Relaxed structures: ZrSe2

The amount of P in a sheet of ZrSe2 was varied, by putting it in place of one Se atom in cells of 36, 21 and 12 atoms. In each cell the atoms and the in-plane lattice relaxed.

P substituting for Se in a sheet of ZrSe2, 4.17% P, relaxed in PBEsol (VASP):
36
Lattice="0 12.8849 0 -11.1587 -6.4425 0 0 0 16.1846" pbc="T T F"
Se -7.424 -2.147 6.489
Se -3.71 -2.142 6.504
Se -9.299 1.063 6.504
Se -5.579 1.074 6.513
Se -1.868 1.086 6.489
Se -11.152 4.282 6.489
Se -7.446 4.282 6.489
Se -3.729 4.301 6.504
Se -0.015 4.296 6.489
Se -5.571 7.529 6.489
Se -1.86 7.516 6.513
P -9.299 -5.369 6.616
Zr -11.099 -6.408 8.046
Zr -9.299 -3.29 8.046
Zr -7.498 6.477 8.046
Zr -5.58 -3.222 8.09
Zr -11.154 -0.021 8.098
Zr -7.444 -0.021 8.098
Zr -3.699 0.006 8.098
Zr -9.299 3.222 8.09
Zr -5.595 3.236 8.098
Zr -1.859 3.221 8.09
Zr -3.74 6.448 8.098
Zr -1.844 9.679 8.098
Se -7.421 -4.285 9.69
Se -9.299 -1.095 9.683
Se -5.574 -1.073 9.687
Se -1.841 -1.063 9.683
Se -11.157 2.143 9.687
Se -7.441 2.143 9.687
Se -3.722 2.151 9.687
Se -0.018 2.158 9.69
Se -9.299 5.348 9.69
Se -5.598 5.379 9.683
Se -1.865 5.369 9.687
Se -3.717 8.594 9.687

P substituting for Se in a sheet of ZrSe2, 7.14% P, spin-polarized, relaxed in PBEsol (VASP):
21
Lattice="-7.4179 6.4241 0 -1.8545 -9.6361 0 0 0 16.1846" pbc="T T F"
Se -5.576 -5.358 6.484
Se -1.865 -5.346 6.488
Se -3.697 -2.136 6.488
Se -5.553 1.062 6.484
Se -1.852 1.084 6.484
Se -7.419 4.27 6.488
P -7.418 -2.141 6.614
Zr -3.714 -6.405 8.09
Zr -9.22 -3.179 8.052
Zr -5.618 -3.183 8.052
Zr -1.854 -3.212 8.112
Zr -7.416 -0.062 8.052
Zr -3.69 -0.005 8.09
Zr -5.577 3.198 8.09
Se -1.877 -7.48 9.699
Se -7.419 -4.31 9.699
Se -3.727 -4.27 9.694
Se -5.539 -1.058 9.699
Se -1.834 -1.061 9.694
Se -7.42 2.119 9.694
Se -3.709 2.141 9.691

P substituting for Se in a sheet of ZrSe2, 12.5% P, relaxed in PBEsol (VASP):
12
Lattice="7.3785 0 0 -3.6892 6.39 0 0 0 16.1846" pbc="T T F"
Se 5.534 1.072 6.465
Se -0.006 4.257 6.465
Se 3.695 4.257 6.465
P 1.845 1.065 6.607
Zr 0.034 0.019 8.062
Zr 3.656 0.019 8.062
Zr -1.845 3.195 8.079
Zr 1.845 3.156 8.062
Se -0.016 2.139 9.714
Se 3.706 2.139 9.714
Se -1.845 5.306 9.714
Se 1.845 5.325 9.699
